Relaxed structures: Mg5Hg3

Shear strain was applied to Mg5Hg3 between [1-100] and [11-20]. The strain is the decrease of the right angle between them, in hundredths of a radian. Only the atoms relaxed in the strained cells.

Mg5Hg3 (P63/mcm), relaxed in PBE (VASP):
{"group": "P6_3/mcm", "cell": {"a": 8.356, "c": 5.872}, "sites": [["Hg", "6g", 0, 0.3857, 0.75], ["Mg", "4d", "1/3", "2/3", 0], ["Mg", "6g", 0, 0.2562, 0.25]]}

Mg5Hg3 (P63/mcm), +1.5% shear strain between [1-100] and [11-20], relaxed in PBE (VASP):
{"group": "P2_1/m", "cell": {"a": 8.3, "b": 5.873, "c": 8.355, "beta": 119.35}, "sites": [["Hg", "2e", 0.0001, 0.75, 0.6143], ["Hg", "2e", 0.3854, 0.75, 0.3853], ["Hg", "2e", 0.386, 0.25, 0], ["Mg", "2e", 0.0006, 0.25, 0.7441], ["Mg", "2e", 0.2536, 0.75, 0.9997], ["Mg", "2e", 0.2588, 0.25, 0.2585], ["Mg", "4f", 0.3333, 0.5, 0.6673]]}

Mg5Hg3 (P63/mcm), +3% shear strain between [1-100] and [11-20], relaxed in PBE (VASP):
{"group": "P2_1/m", "cell": {"a": 8.246, "b": 5.873, "c": 8.355, "beta": 118.71}, "sites": [["Hg", "2e", 0.0001, 0.75, 0.6142], ["Hg", "2e", 0.3849, 0.75, 0.3848], ["Hg", "2e", 0.3863, 0.25, 0.9999], ["Mg", "2e", 0.0012, 0.25, 0.7444], ["Mg", "2e", 0.2511, 0.75, 0.9993], ["Mg", "2e", 0.2614, 0.25, 0.2608], ["Mg", "4f", 0.3334, 0, 0.6679]]}

Mg5Hg3 (P63/mcm), +4.5% shear strain between [1-100] and [11-20], relaxed in PBE (VASP):
{"group": "P2_1/m", "cell": {"a": 8.192, "b": 5.873, "c": 8.357, "beta": 118.05}, "sites": [["Hg", "2e", 0, 0.75, 0.6138], ["Hg", "2e", 0.3844, 0.75, 0.3843], ["Hg", "2e", 0.3866, 0.25, 0.9998], ["Mg", "2e", 0.0019, 0.25, 0.7449], ["Mg", "2e", 0.2484, 0.75, 0.9989], ["Mg", "2e", 0.2639, 0.25, 0.263], ["Mg", "4f", 0.3335, 0, 0.6687]]}
